Computed properties of RuRh3Co2 (C2/m)

The starting structure is that of Rh (Fm-3m), with 1/3 of the Rh replaced by Co and 1/6 of the Rh replaced by Ru in one ordered arrangement.

PBEsol: plane-wave DFT (VASP), gave the structure
SevenNet-l3i5: machine-learned potential, relaxed for itself

Computing times, on virtual CPUs of a shared server
Method | k-points | One run
PBEsol (VASP) | 9×9×8 | 2.3 min on 8 CPUs
SevenNet-l3i5 | n/a | under 1 s on 1 CPU
One run is the wall time to compute the 6-atom cell from scratch, at fixed geometry with those k-points, plus any analysis of its bands, orbitals and charges, which differs between methods.

The density of states is a broadened average over interpolated bands, and can be 20% or more from the value at the Fermi level itself. Bulk RuRh3Co2 was computed with parallel spins. At its relaxed geometry under PBEsol, one antiparallel start ends within 15 meV per magnetic atom, so the true order is left open.

Property | PBEsol | SevenNet-l3i5
Formation energy (eV/atom) | 0.102 | 0.138
Spin moment per atom (μB) | 0.44 | n/a
Volume per atom (Å³) | 12.50 | 13.18
Bulk modulus (GPa) | n/a | 208
Density of states at E_F (states/eV per atom) | 1.45 | n/a

It has no band gap in PBEsol, and the states at the Fermi level are mainly Co d and Rh d. Local-orbital PBE in the program CP2K has no result, as it didn't converge within the allowed steps.

At 0 K, SevenNet-l3i5 finds it unstable, with imaginary vibration at the zone centre (down to 30i cm⁻¹). In PBEsol it is unstable against its elements.

data_RuRh3Co2
_symmetry_space_group_name_H-M 'C2/m'
_symmetry_Int_Tables_number 12
_cell_length_a 4.539
_cell_length_b 7.833
_cell_length_c 4.478
_cell_angle_alpha 90
_cell_angle_beta 109.56
_cell_angle_gamma 90
loop_
_atom_site_label
_atom_site_fract_x
_atom_site_fract_y
_atom_site_fract_z
Co1 0 0.3376 0
Ru1 0 0.5 0.5
Rh1 0 0 0
Rh2 0 0.1698 0.5